Relaxed structures: NiAu6Cu5

Films of NiAu6Cu5 with (001) faces were cut to different thicknesses. Each has the bulk's composition, and bare surfaces. Indices refer to the conventional cell of the ordered crystal (Immm). On the tetragonal axes of the simpler crystal in which Ni and Cu aren't told apart, (001) is of the type {110}. The in-plane lattice was held at the bulk's, and all atoms relaxed.

NiAu6Cu5 (Immm), relaxed in PBEsol:
{"group": "Immm", "cell": {"a": 3.987, "b": 7.113, "c": 11.938}, "sites": [["Au", "4h", 0, 0.2522, 0.5], ["Au", "8l", 0, 0.2488, 0.1663], ["Cu", "2d", 0, 0.5, 0], ["Cu", "4i", 0, 0, 0.3342], ["Cu", "4j", 0, 0.5, 0.3342], ["Ni", "2a", 0, 0, 0]]}

The (001) surface of NiAu6Cu5 (Immm), 6.0 Å film, relaxed in r2SCAN:
12
Lattice="7.0343 0 0 0 4.0549 0 0 0 16.9713" pbc="T T F"
Cu 0 0 6.534
Au 1.767 2.027 6.468
Au 5.268 2.027 6.468
Cu 3.517 0 6.57
Au 1.756 0 8.486
Au 5.279 0 8.486
Cu 0 2.027 8.486
Ni 3.517 2.027 8.486
Cu 0 0 10.437
Cu 3.517 0 10.401
Au 1.767 2.027 10.503
Au 5.268 2.027 10.503

The (001) surface of NiAu6Cu5 (Immm), 6.0 Å film, relaxed in PBEsol:
12
Lattice="7.1127 0 0 0 3.9874 0 0 0 16.9713" pbc="T T F"
Au 1.787 1.994 6.499
Au 5.325 1.994 6.499
Cu 0 0 6.57
Cu 3.556 0 6.596
Au 1.779 0 8.486
Au 5.334 0 8.486
Cu 0 1.994 8.486
Ni 3.556 1.994 8.486
Cu 0 0 10.401
Cu 3.556 0 10.375
Au 1.787 1.994 10.472
Au 5.325 1.994 10.472

The (001) surface of NiAu6Cu5 (Immm), 11.9 Å film, relaxed in r2SCAN:
24
Lattice="7.0343 0 0 0 4.0549 0 0 0 22.94" pbc="T T F"
Au 1.742 2.027 6.406
Au 5.292 2.027 6.406
Cu 0 0 6.494
Cu 3.517 0 6.509
Ni 3.517 2.027 8.347
Cu 0 2.027 8.413
Au 1.777 0 8.453
Au 5.257 0 8.453
Cu 0 0 10.443
Au 1.788 2.027 10.444
Au 5.247 2.027 10.444
Cu 3.517 0 10.471
Au 1.729 0 12.496
Au 5.305 0 12.496
Cu 0 2.027 12.469
Cu 3.517 2.027 12.497
Cu 3.517 0 14.527
Au 1.74 2.027 14.487
Au 5.294 2.027 14.487
Ni 0 0 14.593
Cu 0 2.027 16.431
Cu 3.517 2.027 16.446
Au 1.775 0 16.534
Au 5.259 0 16.534

The (001) surface of NiAu6Cu5 (Immm), 11.9 Å film, relaxed in PBEsol:
24
Lattice="7.1127 0 0 0 3.9874 0 0 0 22.94" pbc="T T F"
Au 1.77 1.994 6.491
Au 5.343 1.994 6.491
Cu 0 0 6.574
Cu 3.556 0 6.599
Ni 3.556 1.994 8.421
Au 1.79 0 8.498
Au 5.323 0 8.498
Cu 0 1.994 8.461
Cu 0 0 10.463
Cu 3.556 0 10.474
Au 1.796 1.994 10.466
Au 5.317 1.994 10.466
Au 1.76 0 12.474
Au 5.352 0 12.474
Cu 0 1.994 12.466
Cu 3.556 1.994 12.477
Au 1.767 1.994 14.442
Au 5.346 1.994 14.442
Ni 0 0 14.519
Cu 3.556 0 14.479
Cu 0 1.994 16.341
Au 1.786 0 16.449
Au 5.327 0 16.449
Cu 3.556 1.994 16.366

The (001) surface of NiAu6Cu5 (Immm), 17.9 Å film, relaxed in r2SCAN:
36
Lattice="7.0343 0 0 0 4.0549 0 0 0 28.9088" pbc="T T F"
Au 1.742 2.027 6.371
Au 5.292 2.027 6.371
Cu 0 0 6.456
Cu 3.517 0 6.47
Ni 3.517 2.027 8.31
Au 1.777 0 8.41
Au 5.258 0 8.41
Cu 0 2.027 8.37
Cu 0 0 10.399
Cu 3.517 0 10.415
Au 1.78 2.027 10.404
Au 5.254 2.027 10.404
Au 1.746 0 12.441
Au 5.288 0 12.441
Cu 0 2.027 12.429
Cu 3.517 2.027 12.447
Ni 0 0 14.454
Cu 3.517 0 14.454
Au 1.737 2.027 14.454
Au 5.298 2.027 14.454
Au 1.746 0 16.468
Au 5.288 0 16.468
Cu 0 2.027 16.48
Cu 3.517 2.027 16.462
Cu 0 0 18.51
Cu 3.517 0 18.494
Au 1.78 2.027 18.505
Au 5.254 2.027 18.505
Au 1.777 0 20.499
Au 5.258 0 20.499
Cu 0 2.027 20.538
Ni 3.517 2.027 20.599
Cu 3.517 0 22.438
Cu 0 0 22.453
Au 1.742 2.027 22.538
Au 5.292 2.027 22.538

The (001) surface of NiAu6Cu5 (Immm), 17.9 Å film, relaxed in PBEsol:
36
Lattice="7.1127 0 0 0 3.9874 0 0 0 28.9088" pbc="T T F"
Au 1.772 1.994 6.491
Au 5.341 1.994 6.491
Cu 0 0 6.573
Cu 3.556 0 6.591
Ni 3.556 1.994 8.42
Au 1.791 0 8.494
Au 5.322 0 8.494
Cu 0 1.994 8.455
Cu 0 0 10.458
Cu 3.556 0 10.463
Au 1.794 1.994 10.465
Au 5.319 1.994 10.465
Au 1.769 0 12.468
Au 5.344 0 12.468
Cu 0 1.994 12.463
Cu 3.556 1.994 12.472
Ni 0 0 14.454
Cu 3.556 0 14.454
Au 1.761 1.994 14.454
Au 5.352 1.994 14.454
Au 1.769 0 16.441
Au 5.344 0 16.441
Cu 0 1.994 16.446
Cu 3.556 1.994 16.437
Cu 3.556 0 18.446
Au 1.794 1.994 18.444
Au 5.319 1.994 18.444
Cu 0 0 18.451
Au 1.791 0 20.415
Au 5.322 0 20.415
Cu 0 1.994 20.453
Ni 3.556 1.994 20.489
Cu 0 0 22.335
Cu 3.556 0 22.318
Au 1.772 1.994 22.418
Au 5.341 1.994 22.418
